Relaxed structures: Zr10Al3Sb3

Biaxial strain was applied to Zr10Al3Sb3 in the (0001) plane. Positive strain is tensile. Indices refer to the conventional cell of the ordered crystal (P-62m). The atoms and the rest of the lattice relaxed, so that the only stress is the imposed one.

Zr10Al3Sb3 (P-62m), -2.4% biaxial strain in the (0001) plane, relaxed in PBE (VASP):
{"group": "P-62m", "cell": {"a": 8.185, "c": 5.789}, "sites": [["Al", "3g", 0, 0.609, 0.5], ["Sb", "3f", 0, 0.3981, 0], ["Zr", "3f", 0, 0.7575, 0], ["Zr", "3g", 0, 0.2486, 0.5], ["Zr", "4h", "1/3", "2/3", 0.258]]}

Zr10Al3Sb3 (P-62m), -1.2% biaxial strain in the (0001) plane, relaxed in PBE (VASP):
{"group": "P-62m", "cell": {"a": 8.286, "c": 5.753}, "sites": [["Al", "3g", 0, 0.6099, 0.5], ["Sb", "3f", 0, 0.3973, 0], ["Zr", "3f", 0, 0.7566, 0], ["Zr", "3g", 0, 0.2493, 0.5], ["Zr", "4h", "1/3", "2/3", 0.2575]]}

Zr10Al3Sb3 (P-62m), +1.2% biaxial strain in the (0001) plane, relaxed in PBE (VASP):
{"group": "P-62m", "cell": {"a": 8.487, "c": 5.689}, "sites": [["Al", "3g", 0, 0.6114, 0.5], ["Sb", "3f", 0, 0.3959, 0], ["Zr", "3f", 0, 0.755, 0], ["Zr", "3g", 0, 0.25, 0.5], ["Zr", "4h", "1/3", "2/3", 0.2566]]}

Zr10Al3Sb3 (P-62m), +2.4% biaxial strain in the (0001) plane, relaxed in PBE (VASP):
{"group": "P-62m", "cell": {"a": 8.588, "c": 5.66}, "sites": [["Al", "3g", 0, 0.6122, 0.5], ["Sb", "3f", 0, 0.3954, 0], ["Zr", "3f", 0, 0.7543, 0], ["Zr", "3g", 0, 0.2503, 0.5], ["Zr", "4h", "1/3", "2/3", 0.2562]]}

Zr10Al3Sb3 (P-62m), +2.4% biaxial strain in the (0001) plane, other dimensions held, relaxed in PBE (VASP):
{"group": "P-62m", "cell": {"a": 8.588, "c": 5.72}, "sites": [["Al", "3g", 0, 0.6124, 0.5], ["Sb", "3f", 0, 0.395, 0], ["Zr", "3f", 0, 0.7535, 0], ["Zr", "3g", 0, 0.2517, 0.5], ["Zr", "4h", "1/3", "2/3", 0.2564]]}
